Relaxed structures: WAg

In WAg, every W atom was replaced by Mo, Ta or Re. Each began in the structure of WAg, and the atoms and the lattice relaxed within its symmetry.

WAg (Cmmm), unstable to distortion according to a learned potential, relaxed in r2SCAN (VASP):
{"group": "Cmmm", "cell": {"a": 2.98, "b": 4.469, "c": 4.972}, "sites": [["Ag", "2a", 0, 0, 0], ["W", "2c", 0, 0.5, 0.5]]}

WAg (Cmmm), unstable to distortion according to a learned potential, relaxed in RPBE (VASP):
{"group": "Cmmm", "cell": {"a": 3.001, "b": 4.541, "c": 5.054}, "sites": [["Ag", "2a", 0, 0, 0], ["W", "2c", 0, 0.5, 0.5]]}

WAg (Cmmm), unstable to distortion according to a learned potential, relaxed in TPSS (VASP):
{"group": "Cmmm", "cell": {"a": 2.996, "b": 4.473, "c": 4.919}, "sites": [["Ag", "2a", 0, 0, 0], ["W", "2c", 0, 0.5, 0.5]]}

WAg (Cmmm), unstable to distortion according to a learned potential, relaxed in AM05 (SIESTA):
{"group": "Cmmm", "cell": {"a": 3.026, "b": 4.394, "c": 4.861}, "sites": [["Ag", "2a", 0, 0, 0], ["W", "2c", 0, 0.5, 0.5]]}

MoAg (Cmmm), unstable to distortion according to a learned potential, relaxed in r2SCAN (VASP):
{"group": "Cmmm", "cell": {"a": 3.452, "b": 4.0, "c": 4.681}, "sites": [["Ag", "2a", 0, 0, 0], ["Mo", "2c", 0, 0.5, 0.5]]}

MoAg (Cmmm), unstable to distortion according to a learned potential, relaxed in RPBE (VASP):
{"group": "Cmmm", "cell": {"a": 3.429, "b": 4.111, "c": 4.781}, "sites": [["Ag", "2a", 0, 0, 0], ["Mo", "2c", 0, 0.5, 0.5]]}

MoAg (Cmmm), unstable to distortion according to a learned potential, relaxed in AM05 (SIESTA):
{"group": "Cmmm", "cell": {"a": 3.472, "b": 3.965, "c": 4.578}, "sites": [["Ag", "2a", 0, 0, 0], ["Mo", "2c", 0, 0.5, 0.5]]}

TaAg (Cmmm), unstable to distortion according to a learned potential, relaxed in r2SCAN (VASP):
{"group": "Cmmm", "cell": {"a": 3.184, "b": 4.46, "c": 4.934}, "sites": [["Ag", "2a", 0, 0, 0], ["Ta", "2c", 0, 0.5, 0.5]]}

TaAg (Cmmm), unstable to distortion according to a learned potential, relaxed in RPBE (VASP):
{"group": "Cmmm", "cell": {"a": 3.201, "b": 4.55, "c": 5.032}, "sites": [["Ag", "2a", 0, 0, 0], ["Ta", "2c", 0, 0.5, 0.5]]}

TaAg (Cmmm), unstable to distortion according to a learned potential, relaxed in TPSS (VASP):
{"group": "Cmmm", "cell": {"a": 3.186, "b": 4.465, "c": 4.892}, "sites": [["Ag", "2a", 0, 0, 0], ["Ta", "2c", 0, 0.5, 0.5]]}

TaAg (Cmmm), unstable to distortion according to a learned potential, relaxed in AM05 (SIESTA):
{"group": "Cmmm", "cell": {"a": 3.188, "b": 4.417, "c": 4.847}, "sites": [["Ag", "2a", 0, 0, 0], ["Ta", "2c", 0, 0.5, 0.5]]}

ReAg (Cmmm), unstable to distortion according to a learned potential, relaxed in r2SCAN (VASP):
{"group": "Cmmm", "cell": {"a": 2.773, "b": 4.609, "c": 4.986}, "sites": [["Ag", "2a", 0, 0, 0], ["Re", "2c", 0, 0.5, 0.5]]}

ReAg (Cmmm), unstable to distortion according to a learned potential, relaxed in PBE (Quantum ESPRESSO):
{"group": "Cmmm", "cell": {"a": 2.795, "b": 4.642, "c": 5.012}, "sites": [["Ag", "2a", 0, 0, 0], ["Re", "2c", 0, 0.5, 0.5]]}

ReAg (Cmmm), unstable to distortion according to a learned potential, relaxed in RPBE (VASP):
{"group": "Cmmm", "cell": {"a": 2.803, "b": 4.667, "c": 5.059}, "sites": [["Ag", "2a", 0, 0, 0], ["Re", "2c", 0, 0.5, 0.5]]}

ReAg (Cmmm), unstable to distortion according to a learned potential, relaxed in TPSS (VASP):
{"group": "Cmmm", "cell": {"a": 2.795, "b": 4.591, "c": 4.938}, "sites": [["Ag", "2a", 0, 0, 0], ["Re", "2c", 0, 0.5, 0.5]]}

ReAg (Cmmm), unstable to distortion according to a learned potential, relaxed in AM05 (SIESTA):
{"group": "Cmmm", "cell": {"a": 2.795, "b": 4.552, "c": 4.898}, "sites": [["Ag", "2a", 0, 0, 0], ["Re", "2c", 0, 0.5, 0.5]]}

TaAg (Cmmm), held on the lattice of WAg, relaxed in r2SCAN (VASP):
{"group": "Cmmm", "cell": {"a": 2.98, "b": 4.469, "c": 4.972}, "sites": [["Ag", "2a", 0, 0, 0], ["Ta", "2c", 0, 0.5, 0.5]]}

TaAg (Cmmm), held on the lattice of WAg, relaxed in RPBE (VASP):
{"group": "Cmmm", "cell": {"a": 3.001, "b": 4.541, "c": 5.054}, "sites": [["Ag", "2a", 0, 0, 0], ["Ta", "2c", 0, 0.5, 0.5]]}

TaAg (Cmmm), held on the lattice of WAg, relaxed in TPSS (VASP):
{"group": "Cmmm", "cell": {"a": 2.996, "b": 4.473, "c": 4.919}, "sites": [["Ag", "2a", 0, 0, 0], ["Ta", "2c", 0, 0.5, 0.5]]}

TaAg (Cmmm), held on the lattice of WAg, relaxed in AM05 (SIESTA):
{"group": "Cmmm", "cell": {"a": 3.026, "b": 4.394, "c": 4.861}, "sites": [["Ag", "2a", 0, 0, 0], ["Ta", "2c", 0, 0.5, 0.5]]}
